Relaxed structures: LuLa3O

Superlattices of LuLa3O and YLa3O were built with (110) interfaces. Each has n planes of Lu and then n of Y, and n was varied. Indices refer to the conventional cell of the ordered crystal (Pm-3m). Each stands free: its atoms and lattice relaxed, so the two kinds of layer share one in-plane lattice. The two pure crystals are given unstrained, in the same structure.

LuLa3O (Pm-3m), relaxed in r2SCAN:
{"group": "Pm-3m", "cell": {"a": 5.163}, "sites": [["La", "3c", 0, 0.5, 0.5], ["Lu", "1a", 0, 0, 0], ["O", "1b", 0.5, 0.5, 0.5]]}

LuLa3O (Pm-3m), relaxed in r2SCAN+D3(BJ)-ATM:
{"group": "Pm-3m", "cell": {"a": 5.14}, "sites": [["La", "3c", 0, 0.5, 0.5], ["Lu", "1a", 0, 0, 0], ["O", "1b", 0.5, 0.5, 0.5]]}

YLuLa6O2 (P4/mmm), 1 + 1 superlattice, relaxed in PBEsol:
{"group": "P4/mmm", "cell": {"a": 7.183, "c": 5.085}, "sites": [["La", "2f", 0, 0.5, 0], ["La", "4k", 0.2514, 0.2514, 0.5], ["Lu", "1c", 0.5, 0.5, 0], ["O", "2e", 0, 0.5, 0.5], ["Y", "1a", 0, 0, 0]]}

YLuLa6O2 (P4/mmm), 1 + 1 superlattice, relaxed in r2SCAN+D3(BJ)-ATM:
{"group": "P4/mmm", "cell": {"a": 7.291, "c": 5.148}, "sites": [["La", "2f", 0, 0.5, 0], ["La", "4k", 0.2516, 0.2516, 0.5], ["Lu", "1c", 0.5, 0.5, 0], ["O", "2e", 0, 0.5, 0.5], ["Y", "1a", 0, 0, 0]]}

YLuLa6O2 (P4/mmm), 1 + 1 superlattice, relaxed in HSE06:
{"group": "P4/mmm", "cell": {"a": 7.341, "c": 5.177}, "sites": [["La", "2f", 0, 0.5, 0], ["La", "4k", 0.2511, 0.2511, 0.5], ["Lu", "1c", 0.5, 0.5, 0], ["O", "2e", 0, 0.5, 0.5], ["Y", "1a", 0, 0, 0]]}

YLuLa6O2 (Pmma), 2 + 2 superlattice, relaxed in PBEsol:
{"group": "Pmma", "cell": {"a": 7.185, "b": 5.08, "c": 14.37}, "sites": [["La", "2b", 0, 0.5, 0], ["La", "2d", 0, 0.5, 0.5], ["La", "2e", 0.25, 0, 0.1239], ["La", "2e", 0.25, 0, 0.6261], ["La", "4j", 0.0012, 0.5, 0.751], ["Lu", "2e", 0.25, 0, 0.8751], ["O", "2f", 0.25, 0.5, 0.1245], ["O", "2f", 0.25, 0.5, 0.6256], ["Y", "2e", 0.25, 0, 0.375]]}

YLuLa6O2 (Pmma), 2 + 2 superlattice, relaxed in r2SCAN+D3(BJ)-ATM:
{"group": "Pmma", "cell": {"a": 7.29, "b": 5.15, "c": 14.57}, "sites": [["La", "2b", 0, 0.5, 0], ["La", "2d", 0, 0.5, 0.5], ["La", "2e", 0.25, 0, 0.1238], ["La", "2e", 0.25, 0, 0.6261], ["La", "4j", 0.0014, 0.5, 0.7511], ["Lu", "2e", 0.25, 0, 0.875], ["O", "2f", 0.25, 0.5, 0.1243], ["O", "2f", 0.25, 0.5, 0.6257], ["Y", "2e", 0.25, 0, 0.375]]}

YLuLa6O2 (Pmma), 2 + 2 superlattice, relaxed in HSE06:
{"group": "Pmma", "cell": {"a": 7.339, "b": 5.184, "c": 14.659}, "sites": [["La", "2b", 0, 0.5, 0], ["La", "2d", 0, 0.5, 0.5], ["La", "2e", 0.25, 0, 0.1243], ["La", "2e", 0.25, 0, 0.6257], ["La", "4j", 0.0009, 0.5, 0.7507], ["Lu", "2e", 0.25, 0, 0.875], ["O", "2f", 0.25, 0.5, 0.1243], ["O", "2f", 0.25, 0.5, 0.6256], ["Y", "2e", 0.25, 0, 0.3751]]}

YLa3O (Pm-3m), relaxed in PBEsol:
{"group": "Pm-3m", "cell": {"a": 5.094}, "sites": [["La", "3c", 0, 0.5, 0.5], ["O", "1b", 0.5, 0.5, 0.5], ["Y", "1a", 0, 0, 0]]}

YLa3O (Pm-3m), relaxed in r2SCAN+D3(BJ)-ATM:
{"group": "Pm-3m", "cell": {"a": 5.168}, "sites": [["La", "3c", 0, 0.5, 0.5], ["O", "1b", 0.5, 0.5, 0.5], ["Y", "1a", 0, 0, 0]]}

YLa3O (Pm-3m), relaxed in HSE06:
{"group": "Pm-3m", "cell": {"a": 5.196}, "sites": [["La", "3c", 0, 0.5, 0.5], ["O", "1b", 0.5, 0.5, 0.5], ["Y", "1a", 0, 0, 0]]}
